Relaxed structures: ZrSiC2

In ZrSiC2, one C atom in 24 (site 2 of 6) was replaced by B, N or As. All runs used one cell of 48 atoms, in which the atoms and the lattice relaxed.

ZrSiC2 (P3m1), relaxed in PBEsol:
{"group": "P3m1", "cell": {"a": 3.29, "c": 16.803}, "sites": [["C", "1a", 0, 0, 0.4746], ["C", "1a", 0, 0, 0.7678], ["C", "1b", "1/3", "2/3", 0.1405], ["C", "1b", "1/3", "2/3", 0.6217], ["C", "1c", "2/3", "1/3", 0.2862], ["C", "1c", "2/3", "1/3", 0.9544], ["Si", "1a", 0, 0, 0.6559], ["Si", "1b", "1/3", "2/3", 0.5075], ["Si", "1c", "2/3", "1/3", 0.1732], ["Zr", "1a", 0, 0, 0.3411], ["Zr", "1b", "1/3", "2/3", 0.0069], ["Zr", "1c", "2/3", "1/3", 0.8239]]}

B substituting for C (site 2 of 6) in ZrSiC2 (P3m1), 1 in 24, spin-polarized, relaxed in PBEsol:
{"group": "P3m1", "cell": {"a": 6.612, "c": 16.8}, "sites": [["B", "1a", 0, 0, 0.3764], ["C", "1a", 0, 0, 0.8597], ["C", "1b", "1/3", "2/3", 0.232], ["C", "1b", "1/3", "2/3", 0.525], ["C", "1c", "2/3", "1/3", 0.0434], ["C", "1c", "2/3", "1/3", 0.7144], ["C", "3d", 0.0003, 0.5002, 0.8597], ["C", "3d", 0.1666, 0.3332, 0.0457], ["C", "3d", 0.1671, 0.3343, 0.7139], ["C", "3d", 0.3364, 0.1682, 0.2305], ["C", "3d", 0.338, 0.169, 0.5266], ["C", "3d", 0.5006, 0.0012, 0.378], ["Si", "1a", 0, 0, 0.4991], ["Si", "1b", "1/3", "2/3", 0.3439], ["Si", "1c", "2/3", "1/3", 0.8273], ["Si", "3d", 0.0001, 0.5, 0.492], ["Si", "3d", 0.1668, 0.3336, 0.8271], ["Si", "3d", 0.3438, 0.1719, 0.3427], ["Zr", "1a", 0, 0, 0.9937], ["Zr", "1b", "1/3", "2/3", 0.6592], ["Zr", "1c", "2/3", "1/3", 0.1736], ["Zr", "3d", 0.0009, 0.5004, 0.9932], ["Zr", "3d", 0.1669, 0.3338, 0.1763], ["Zr", "3d", 0.3333, 0.1667, 0.6601]]}

B substituting for C (site 2 of 6) in ZrSiC2 (P3m1), 1 in 24, spin-polarized, relaxed in r2SCAN:
{"group": "P3m1", "cell": {"a": 6.657, "c": 16.836}, "sites": [["B", "1a", 0, 0, 0.3737], ["C", "1a", 0, 0, 0.8596], ["C", "1b", "1/3", "2/3", 0.2325], ["C", "1b", "1/3", "2/3", 0.5251], ["C", "1c", "2/3", "1/3", 0.043], ["C", "1c", "2/3", "1/3", 0.7138], ["C", "3d", 0.0004, 0.5002, 0.8593], ["C", "3d", 0.1666, 0.3333, 0.0461], ["C", "3d", 0.1669, 0.3339, 0.7136], ["C", "3d", 0.3356, 0.1678, 0.5262], ["C", "3d", 0.3375, 0.1688, 0.2307], ["C", "3d", 0.5011, 0.0023, 0.3781], ["Si", "1a", 0, 0, 0.4987], ["Si", "1b", "1/3", "2/3", 0.3438], ["Si", "1c", "2/3", "1/3", 0.8265], ["Si", "3d", 0.0009, 0.5005, 0.4914], ["Si", "3d", 0.1668, 0.3336, 0.8263], ["Si", "3d", 0.3431, 0.1715, 0.3429], ["Zr", "1a", 0, 0, 0.9944], ["Zr", "1b", "1/3", "2/3", 0.6597], ["Zr", "1c", "2/3", "1/3", 0.1744], ["Zr", "3d", 0.0011, 0.5005, 0.9936], ["Zr", "3d", 0.1668, 0.3336, 0.1778], ["Zr", "3d", 0.3333, 0.1666, 0.6604]]}

N substituting for C (site 2 of 6) in ZrSiC2 (P3m1), 1 in 24, spin-polarized, relaxed in PBEsol:
{"group": "P3m1", "cell": {"a": 6.562, "c": 16.828}, "sites": [["C", "1a", 0, 0, 0.8592], ["C", "1b", "1/3", "2/3", 0.2321], ["C", "1b", "1/3", "2/3", 0.5257], ["C", "1c", "2/3", "1/3", 0.0473], ["C", "1c", "2/3", "1/3", 0.7127], ["C", "3d", 0.0017, 0.5009, 0.379], ["C", "3d", 0.1661, 0.3322, 0.7138], ["C", "3d", 0.1667, 0.3334, 0.0462], ["C", "3d", 0.3303, 0.1652, 0.523], ["C", "3d", 0.3319, 0.1659, 0.234], ["C", "3d", 0.5001, 0.0003, 0.859], ["N", "1a", 0, 0, 0.3796], ["Si", "1a", 0, 0, 0.4925], ["Si", "1b", "1/3", "2/3", 0.3427], ["Si", "1c", "2/3", "1/3", 0.8266], ["Si", "3d", 0.0014, 0.5007, 0.4927], ["Si", "3d", 0.1666, 0.3332, 0.8272], ["Si", "3d", 0.3399, 0.17, 0.3431], ["Zr", "1a", 0, 0, 0.9933], ["Zr", "1b", "1/3", "2/3", 0.6599], ["Zr", "1c", "2/3", "1/3", 0.1767], ["Zr", "3d", 0.1665, 0.3331, 0.1756], ["Zr", "3d", 0.3324, 0.1662, 0.6585], ["Zr", "3d", 0.5002, 0.0004, 0.9935]]}

N substituting for C (site 2 of 6) in ZrSiC2 (P3m1), 1 in 24, spin-polarized, relaxed in r2SCAN:
{"group": "P3m1", "cell": {"a": 6.604, "c": 16.876}, "sites": [["C", "1a", 0, 0, 0.8589], ["C", "1b", "1/3", "2/3", 0.2322], ["C", "1b", "1/3", "2/3", 0.5255], ["C", "1c", "2/3", "1/3", 0.0477], ["C", "1c", "2/3", "1/3", 0.7125], ["C", "3d", 0.0014, 0.5007, 0.379], ["C", "3d", 0.1661, 0.3323, 0.7134], ["C", "3d", 0.1669, 0.3338, 0.0463], ["C", "3d", 0.3301, 0.165, 0.5231], ["C", "3d", 0.332, 0.166, 0.2343], ["C", "3d", 0.5001, 0.0003, 0.8587], ["N", "1a", 0, 0, 0.3799], ["Si", "1a", 0, 0, 0.492], ["Si", "1b", "1/3", "2/3", 0.3422], ["Si", "1c", "2/3", "1/3", 0.826], ["Si", "3d", 0.0015, 0.5008, 0.4922], ["Si", "3d", 0.1665, 0.333, 0.8265], ["Si", "3d", 0.3407, 0.1704, 0.3426], ["Zr", "1a", 0, 0, 0.9939], ["Zr", "1b", "1/3", "2/3", 0.6602], ["Zr", "1c", "2/3", "1/3", 0.1774], ["Zr", "3d", 0.1664, 0.3328, 0.1765], ["Zr", "3d", 0.3325, 0.1663, 0.6591], ["Zr", "3d", 0.5003, 0.0005, 0.9938]]}

As substituting for C (site 2 of 6) in ZrSiC2 (P3m1), 1 in 24, spin-polarized, relaxed in PBEsol:
{"group": "P3m1", "cell": {"a": 6.647, "c": 16.912}, "sites": [["As", "1a", 0, 0, 0.3795], ["C", "1a", 0, 0, 0.8599], ["C", "1b", "1/3", "2/3", 0.2316], ["C", "1b", "1/3", "2/3", 0.5226], ["C", "1c", "2/3", "1/3", 0.0385], ["C", "1c", "2/3", "1/3", 0.7172], ["C", "3d", 0.0015, 0.5007, 0.8598], ["C", "3d", 0.1666, 0.3333, 0.0459], ["C", "3d", 0.1688, 0.3376, 0.7145], ["C", "3d", 0.3414, 0.1707, 0.5305], ["C", "3d", 0.3419, 0.1709, 0.2273], ["C", "3d", 0.5021, 0.0043, 0.3779], ["Si", "1a", 0, 0, 0.5148], ["Si", "1b", "1/3", "2/3", 0.3418], ["Si", "1c", "2/3", "1/3", 0.8292], ["Si", "3d", 0.167, 0.3341, 0.8276], ["Si", "3d", 0.3761, 0.1881, 0.3354], ["Si", "3d", 0.501, 0.002, 0.4932], ["Zr", "1a", 0, 0, 0.9947], ["Zr", "1b", "1/3", "2/3", 0.6587], ["Zr", "1c", "2/3", "1/3", 0.1674], ["Zr", "3d", 0.003, 0.5015, 0.9926], ["Zr", "3d", 0.1674, 0.3348, 0.1746], ["Zr", "3d", 0.3349, 0.1674, 0.6638]]}
